Crystal record: Mg2FeIr4Ge3 (P-4m2)

This crystal was built from Ca2FeIr4Ge3 (P-4m2) by replacing Ca by Mg.

How was it computed?
VASP relaxed the cell in r2SCAN, with PBE PAW potentials (Mg, Fe, Ge_d, Ir), a 520 eV cutoff, Gaussian smearing of 0.1 eV. That geometry also served for PBEsol+SOC (VASP). A copy was also relaxed with PBEsol (VASP) and the machine-learned potential PET-OMat-S.

Computing times, on virtual CPUs of a shared Intel Xeon server
Method | k-points | One run
r2SCAN (VASP) | 8×8×3 | not given
r2SCAN (GPAW) | 8×8×3 | 4.3 min on 8 CPUs
PBEsol (VASP) | 8×8×3 | not given
PBEsol+SOC (VASP) | 8×8×3 | not given
v2-sregTM (VASP) | 8×8×3 | not given
PET-OMat-S | n/a | under 1 s on 1 CPU
PBEsol+DMFT (w2dynamics) | 10×10×4 | not given
One run is the wall time to compute the 10-atom cell from scratch, at fixed geometry with those k-points, plus any analysis of its bands, orbitals and charges, which differs between methods. DMFT's k-points and times are for primitive cells, which can have fewer atoms, and one run covers its bands and all the iterations of its loop.

r2SCAN tends to overstate a metal's moments. The density of states is a broadened average over interpolated bands, and can be 20% or more from the value at the Fermi level itself. The spins were started parallel, and another order may lie lower.

What does the calculation predict?
Property | r2SCAN | PBEsol | PBEsol+SOC | PET-OMat-S
Formation energy (eV/atom) | −0.350 | −0.272 | n/a | −0.282
Spin moment per atom (μB) | 0.35 | 0.29 | 0.30 | n/a
Volume per atom (Å³) | 16.78 | 16.54 | n/a | 17.10
Bulk modulus (GPa) | n/a | n/a | n/a | 144
Density of states at E_F (states/eV per atom) | 0.38 | 0.50 | 0.52 | n/a

It has no band gap in r2SCAN, and the states at the Fermi level are mainly Ir d and Fe d. Dynamical mean-field theory (PBEsol+DMFT in w2dynamics; U = 6.6 eV and J = 0.82 eV on Fe d) describes the paramagnet at 600 K. Such results depend on U and J. The paramagnet is a bad metal, in which d electrons of Fe scatter too strongly to form quasiparticles, so it has no mass enhancement. It has unscreened d moments of up to 2.3 μB.

What is known of its stability?
At 0 K, PET-OMat-S finds it unstable, with imaginary vibration in a supercell of 40 atoms (down to 32i cm⁻¹).

Where are the atoms?
The crystal is tetragonal, P-4m2 (No. 115), with a = 3.984 Å, c = 10.577 Å. Its sites are Mg 2g (0, 1/2, 0.2451); Fe 1a (0, 0, 0); Ge 1b (1/2, 1/2, 0), 2g (1/2, 0, 0.3662); Ir 1c (1/2, 1/2, 1/2), 1d (0, 0, 1/2), 2g (1/2, 0, 0.1395).